Computed properties of TaNb6N7 (R-3m)

The starting structure is that of NbN (Fm-3m), with 1/7 of the Nb replaced by Ta in one ordered arrangement.

Method
PBE: plane-wave DFT, gave the structure
PET-MAD-S 1.6: machine-learned potential, relaxed for itself

Computing times, on virtual CPUs of a shared Intel Xeon (Granite Rapids) server
Method | k-points | One run
PBE | 11×11×11 | 3.8 min on 1 CPU
r2SCAN+SOC | 11×11×11 | 9.9 min on 4 CPUs
PET-MAD-S 1.6 | n/a | under 1 s on 1 CPU
One run is the wall time to compute the 14-atom cell from scratch, at fixed geometry with those k-points, plus any analysis of its bands, orbitals and charges, which differs between methods.

A machine-learned potential finds that this structure, once disturbed, distorts and gains at least 74 meV per atom. The density of states is a broadened average over interpolated bands, and can be 20% or more from the value at the Fermi level itself.

Structure
The crystal is trigonal (R-3m). Its primitive cell in extended XYZ format, in Å:
14
Lattice="3.1278 0 0 -1.5639 -2.7088 0 0 1.8058 -17.857" pbc="T T T"
N 0 0 -7.7
N 1.564 -0.903 -10.157
N 1.564 0.903 -12.757
N 0 0 -15.304
N 0 0 0
N 1.564 -0.903 -2.553
N 0 -1.806 -5.1
Nb 0 0 -11.479
Nb 1.564 -0.903 -14.043
Nb 1.564 0.903 -16.577
Nb 0 -1.806 -1.28
Nb 0 0 -3.814
Nb 1.564 -0.903 -6.378
Ta 1.564 0.903 -8.929

Properties
Property | PBE | PET-MAD-S 1.6
Formation energy (eV/atom) | −0.942 | −1.119
Volume per atom (Å³) | 10.81 | 10.83
Bulk modulus (GPa) | n/a | 249
Density of states within 0.4 eV of E_F (states/eV per atom) | 0.49 | n/a

It has no band gap in PBE, and the states at the Fermi level are mainly Nb d.

Stability
At 0 K, PET-MAD-S 1.6 finds it unstable, with imaginary vibration at the zone centre (down to 65i cm⁻¹).